Relaxed structures: Sc2ZrGaN

In Sc2ZrGaN, every N atom was replaced by C or O. Each began in the structure of Sc2ZrGaN, and the atoms and the lattice relaxed within its symmetry.

Sc2ZrGaN (P4/mmm), relaxed in WC (GPAW):
{"group": "P4/mmm", "cell": {"a": 4.324, "c": 4.41}, "sites": [["Ga", "1c", 0.5, 0.5, 0], ["N", "1b", 0, 0, 0.5], ["Sc", "2e", 0, 0.5, 0.5], ["Zr", "1a", 0, 0, 0]]}

Sc2ZrGaN (P4/mmm), relaxed in r2SCAN+D3(BJ)-ATM (our DFT code):
{"group": "P4/mmm", "cell": {"a": 4.339, "c": 4.433}, "sites": [["Ga", "1c", 0.5, 0.5, 0], ["N", "1b", 0, 0, 0.5], ["Sc", "2e", 0, 0.5, 0.5], ["Zr", "1a", 0, 0, 0]]}

Sc2ZrGaN (P4/mmm), relaxed in SCAN+rVV10 (VASP):
{"group": "P4/mmm", "cell": {"a": 4.349, "c": 4.436}, "sites": [["Ga", "1c", 0.5, 0.5, 0], ["N", "1b", 0, 0, 0.5], ["Sc", "2e", 0, 0.5, 0.5], ["Zr", "1a", 0, 0, 0]]}

Sc2ZrGaC (P4/mmm), relaxed in PBEsol (our DFT code):
{"group": "P4/mmm", "cell": {"a": 4.403, "c": 4.491}, "sites": [["C", "1b", 0, 0, 0.5], ["Ga", "1c", 0.5, 0.5, 0], ["Sc", "2e", 0, 0.5, 0.5], ["Zr", "1a", 0, 0, 0]]}

Sc2ZrGaC (P4/mmm), relaxed in WC (GPAW):
{"group": "P4/mmm", "cell": {"a": 4.407, "c": 4.492}, "sites": [["C", "1b", 0, 0, 0.5], ["Ga", "1c", 0.5, 0.5, 0], ["Sc", "2e", 0, 0.5, 0.5], ["Zr", "1a", 0, 0, 0]]}

Sc2ZrGaC (P4/mmm), relaxed in r2SCAN+D3(BJ)-ATM (our DFT code):
{"group": "P4/mmm", "cell": {"a": 4.426, "c": 4.51}, "sites": [["C", "1b", 0, 0, 0.5], ["Ga", "1c", 0.5, 0.5, 0], ["Sc", "2e", 0, 0.5, 0.5], ["Zr", "1a", 0, 0, 0]]}

Sc2ZrGaC (P4/mmm), relaxed in SCAN+rVV10 (VASP):
{"group": "P4/mmm", "cell": {"a": 4.433, "c": 4.523}, "sites": [["C", "1b", 0, 0, 0.5], ["Ga", "1c", 0.5, 0.5, 0], ["Sc", "2e", 0, 0.5, 0.5], ["Zr", "1a", 0, 0, 0]]}

Sc2ZrGaO (P4/mmm), unstable to distortion according to a learned potential, relaxed in PBEsol (our DFT code):
{"group": "P4/mmm", "cell": {"a": 4.247, "c": 4.487}, "sites": [["Ga", "1c", 0.5, 0.5, 0], ["O", "1b", 0, 0, 0.5], ["Sc", "2e", 0, 0.5, 0.5], ["Zr", "1a", 0, 0, 0]]}

Sc2ZrGaO (P4/mmm), unstable to distortion according to a learned potential, relaxed in WC (GPAW):
{"group": "P4/mmm", "cell": {"a": 4.252, "c": 4.485}, "sites": [["Ga", "1c", 0.5, 0.5, 0], ["O", "1b", 0, 0, 0.5], ["Sc", "2e", 0, 0.5, 0.5], ["Zr", "1a", 0, 0, 0]]}

Sc2ZrGaO (P4/mmm), unstable to distortion according to a learned potential, relaxed in r2SCAN+D3(BJ)-ATM (our DFT code):
{"group": "P4/mmm", "cell": {"a": 4.257, "c": 4.537}, "sites": [["Ga", "1c", 0.5, 0.5, 0], ["O", "1b", 0, 0, 0.5], ["Sc", "2e", 0, 0.5, 0.5], ["Zr", "1a", 0, 0, 0]]}

Sc2ZrGaO (P4/mmm), unstable to distortion according to a learned potential, relaxed in SCAN+rVV10 (VASP):
{"group": "P4/mmm", "cell": {"a": 4.263, "c": 4.552}, "sites": [["Ga", "1c", 0.5, 0.5, 0], ["O", "1b", 0, 0, 0.5], ["Sc", "2e", 0, 0.5, 0.5], ["Zr", "1a", 0, 0, 0]]}
